Relaxed structures: In2Ge2O7

A uniaxial stress strained In2Ge2O7 along [100]. Positive strain is tensile. The atoms and the rest of the lattice relaxed, so that the only stress is the imposed one.

In2Ge2O7 (C2/m), relaxed in PBE (Quantum ESPRESSO):
{"group": "C2/m", "cell": {"a": 6.756, "b": 8.949, "c": 5.005, "beta": 102.57}, "sites": [["Ge", "4i", 0.2339, 0, 0.4053], ["In", "4g", 0, 0.3077, 0], ["O", "2c", 0, 0, 0.5], ["O", "4i", 0.0897, 0.5, 0.2736], ["O", "8j", 0.2394, 0.1657, 0.2105]]}

In2Ge2O7 (C2/m), -1.6% uniaxial strain along [100], relaxed in PBE (Quantum ESPRESSO):
{"group": "C2/m", "cell": {"a": 6.648, "b": 9.016, "c": 5.023, "beta": 102.22}, "sites": [["Ge", "4i", 0.2368, 0, 0.4031], ["In", "4g", 0, 0.3085, 0], ["O", "2c", 0, 0, 0.5], ["O", "4i", 0.0872, 0.5, 0.2748], ["O", "8j", 0.2391, 0.1655, 0.21]]}

In2Ge2O7 (C2/m), -0.8% uniaxial strain along [100], relaxed in PBE (Quantum ESPRESSO):
{"group": "C2/m", "cell": {"a": 6.702, "b": 8.981, "c": 5.014, "beta": 102.39}, "sites": [["Ge", "4i", 0.2353, 0, 0.4043], ["In", "4g", 0, 0.3081, 0], ["O", "2c", 0, 0, 0.5], ["O", "4i", 0.0885, 0.5, 0.2742], ["O", "8j", 0.2393, 0.1656, 0.2103]]}

In2Ge2O7 (C2/m), +0.8% uniaxial strain along [100], relaxed in PBE (Quantum ESPRESSO):
{"group": "C2/m", "cell": {"a": 6.81, "b": 8.919, "c": 4.996, "beta": 102.75}, "sites": [["Ge", "4i", 0.2324, 0, 0.4062], ["In", "4g", 0, 0.3073, 0], ["O", "2c", 0, 0, 0.5], ["O", "4i", 0.0908, 0.5, 0.273], ["O", "8j", 0.2394, 0.1657, 0.2106]]}

In2Ge2O7 (C2/m), +1.6% uniaxial strain along [100], relaxed in PBE (Quantum ESPRESSO):
{"group": "C2/m", "cell": {"a": 6.864, "b": 8.89, "c": 4.988, "beta": 102.95}, "sites": [["Ge", "4i", 0.231, 0, 0.4071], ["In", "4g", 0, 0.3069, 0], ["O", "2c", 0, 0, 0.5], ["O", "4i", 0.0918, 0.5, 0.2726], ["O", "8j", 0.2393, 0.1658, 0.2107]]}

In2Ge2O7 (C2/m), +1.6% uniaxial strain along [100], other dimensions held, relaxed in PBE (Quantum ESPRESSO):
{"group": "C2/m", "cell": {"a": 6.864, "b": 8.949, "c": 5.008, "beta": 102.76}, "sites": [["Ge", "4i", 0.2311, 0, 0.4062], ["In", "4g", 0, 0.3076, 0], ["O", "2c", 0, 0, 0.5], ["O", "4i", 0.0922, 0.5, 0.2736], ["O", "8j", 0.2386, 0.165, 0.2095]]}
